Relaxed structures: NbRu3

In NbRu3, a fraction x of the Nb atoms was replaced by Mo. Every composition used one cell of 12 atoms with 3 of these sites, and the atoms and the lattice relaxed.

NbRu3 (R-3m), relaxed in r2SCAN (our DFT code):
{"group": "R-3m", "cell": {"a": 5.474, "c": 6.708}, "sites": [["Nb", "3a", 0, 0, 0], ["Ru", "9e", 0, 0.5, 0]]}

NbRu3 (R-3m), relaxed in PBEsol (our DFT code):
{"group": "R-3m", "cell": {"a": 5.445, "c": 6.673}, "sites": [["Nb", "3a", 0, 0, 0], ["Ru", "9e", 0, 0.5, 0]]}

NbRu3 (R-3m), relaxed in LDA (Quantum ESPRESSO):
{"group": "R-3m", "cell": {"a": 5.411, "c": 6.632}, "sites": [["Nb", "3a", 0, 0, 0], ["Ru", "9e", 0, 0.5, 0]]}

NbRu3 (R-3m), relaxed in r2SCAN-L (VASP):
{"group": "R-3m", "cell": {"a": 5.504, "c": 6.746}, "sites": [["Nb", "3a", 0, 0, 0], ["Ru", "9e", 0, 0.5, 0]]}

NbRu3 (R-3m), relaxed in r2SCAN+rVV10 (our DFT code):
{"group": "R-3m", "cell": {"a": 5.46, "c": 6.69}, "sites": [["Nb", "3a", 0, 0, 0], ["Ru", "9e", 0, 0.5, 0]]}

NbRu3 (R-3m), relaxed in HSE06 (our DFT code):
{"group": "R-3m", "cell": {"a": 5.441, "c": 6.665}, "sites": [["Nb", "3a", 0, 0, 0], ["Ru", "9e", 0, 0.5, 0]]}

NbRu3 (R-3m), relaxed in HSEsol (our DFT code):
{"group": "R-3m", "cell": {"a": 5.406, "c": 6.623}, "sites": [["Nb", "3a", 0, 0, 0], ["Ru", "9e", 0, 0.5, 0]]}

Nb2MoRu9 (P-3m1), relaxed in PBEsol (our DFT code):
{"group": "P-3m1", "cell": {"a": 5.427, "c": 6.648}, "sites": [["Mo", "1a", 0, 0, 0], ["Nb", "2d", "1/3", "2/3", 0.6651], ["Ru", "3e", 0, 0.5, 0], ["Ru", "6i", 0.1649, 0.3298, 0.3295]]}

Nb2MoRu9 (P-3m1), relaxed in LDA (Quantum ESPRESSO):
{"group": "P-3m1", "cell": {"a": 5.393, "c": 6.607}, "sites": [["Mo", "1a", 0, 0, 0], ["Nb", "2d", "1/3", "2/3", 0.6651], ["Ru", "3e", 0, 0.5, 0], ["Ru", "6i", 0.1649, 0.3299, 0.3296]]}

Nb2MoRu9 (P-3m1), relaxed in r2SCAN-L (VASP):
{"group": "P-3m1", "cell": {"a": 5.485, "c": 6.719}, "sites": [["Mo", "1a", 0, 0, 0], ["Nb", "2d", "1/3", "2/3", 0.6649], ["Ru", "3e", 0, 0.5, 0], ["Ru", "6i", 0.1648, 0.3297, 0.3296]]}

Nb2MoRu9 (P-3m1), relaxed in r2SCAN+rVV10 (our DFT code):
{"group": "P-3m1", "cell": {"a": 5.441, "c": 6.664}, "sites": [["Mo", "1a", 0, 0, 0], ["Nb", "2d", "1/3", "2/3", 0.665], ["Ru", "3e", 0, 0.5, 0], ["Ru", "6i", 0.1648, 0.3296, 0.3294]]}

Nb2MoRu9 (P-3m1), relaxed in HSE06 (our DFT code):
{"group": "P-3m1", "cell": {"a": 5.421, "c": 6.636}, "sites": [["Mo", "1a", 0, 0, 0], ["Nb", "2d", "1/3", "2/3", 0.6649], ["Ru", "3e", 0, 0.5, 0], ["Ru", "6i", 0.1645, 0.329, 0.3293]]}

Nb2MoRu9 (P-3m1), relaxed in HSEsol (our DFT code):
{"group": "P-3m1", "cell": {"a": 5.387, "c": 6.595}, "sites": [["Mo", "1a", 0, 0, 0], ["Nb", "2d", "1/3", "2/3", 0.665], ["Ru", "3e", 0, 0.5, 0], ["Ru", "6i", 0.1646, 0.3292, 0.3294]]}

NbMo2Ru9 (P-3m1), relaxed in PBEsol (our DFT code):
{"group": "P-3m1", "cell": {"a": 5.407, "c": 6.623}, "sites": [["Mo", "2d", "1/3", "2/3", 0.1685], ["Nb", "1b", 0, 0, 0.5], ["Ru", "3f", 0, 0.5, 0.5], ["Ru", "6i", 0.1686, 0.3372, 0.837]]}

NbMo2Ru9 (P-3m1), relaxed in r2SCAN-L (VASP):
{"group": "P-3m1", "cell": {"a": 5.465, "c": 6.695}, "sites": [["Mo", "2d", "1/3", "2/3", 0.1687], ["Nb", "1b", 0, 0, 0.5], ["Ru", "3f", 0, 0.5, 0.5], ["Ru", "6i", 0.1686, 0.3372, 0.8369]]}

NbMo2Ru9 (P-3m1), relaxed in r2SCAN+rVV10 (our DFT code):
{"group": "P-3m1", "cell": {"a": 5.42, "c": 6.638}, "sites": [["Mo", "2d", "1/3", "2/3", 0.1686], ["Nb", "1b", 0, 0, 0.5], ["Ru", "3f", 0, 0.5, 0.5], ["Ru", "6i", 0.1687, 0.3374, 0.8371]]}

NbMo2Ru9 (P-3m1), relaxed in HSE06 (our DFT code):
{"group": "P-3m1", "cell": {"a": 5.399, "c": 6.61}, "sites": [["Mo", "2d", "1/3", "2/3", 0.1684], ["Nb", "1b", 0, 0, 0.5], ["Ru", "3f", 0, 0.5, 0.5], ["Ru", "6i", 0.1689, 0.3378, 0.8371]]}

MoRu3 (Pm-3m), relaxed in r2SCAN (our DFT code):
{"group": "Pm-3m", "cell": {"a": 3.827}, "sites": [["Mo", "1a", 0, 0, 0], ["Ru", "3c", 0, 0.5, 0.5]]}

MoRu3 (Pm-3m), relaxed in r2SCAN-L (VASP):
{"group": "Pm-3m", "cell": {"a": 3.85}, "sites": [["Mo", "1a", 0, 0, 0], ["Ru", "3c", 0, 0.5, 0.5]]}

MoRu3 (Pm-3m), relaxed in r2SCAN+rVV10 (our DFT code):
{"group": "Pm-3m", "cell": {"a": 3.817}, "sites": [["Mo", "1a", 0, 0, 0], ["Ru", "3c", 0, 0.5, 0.5]]}

MoRu3 (Pm-3m), relaxed in HSE06 (our DFT code):
{"group": "Pm-3m", "cell": {"a": 3.801}, "sites": [["Mo", "1a", 0, 0, 0], ["Ru", "3c", 0, 0.5, 0.5]]}
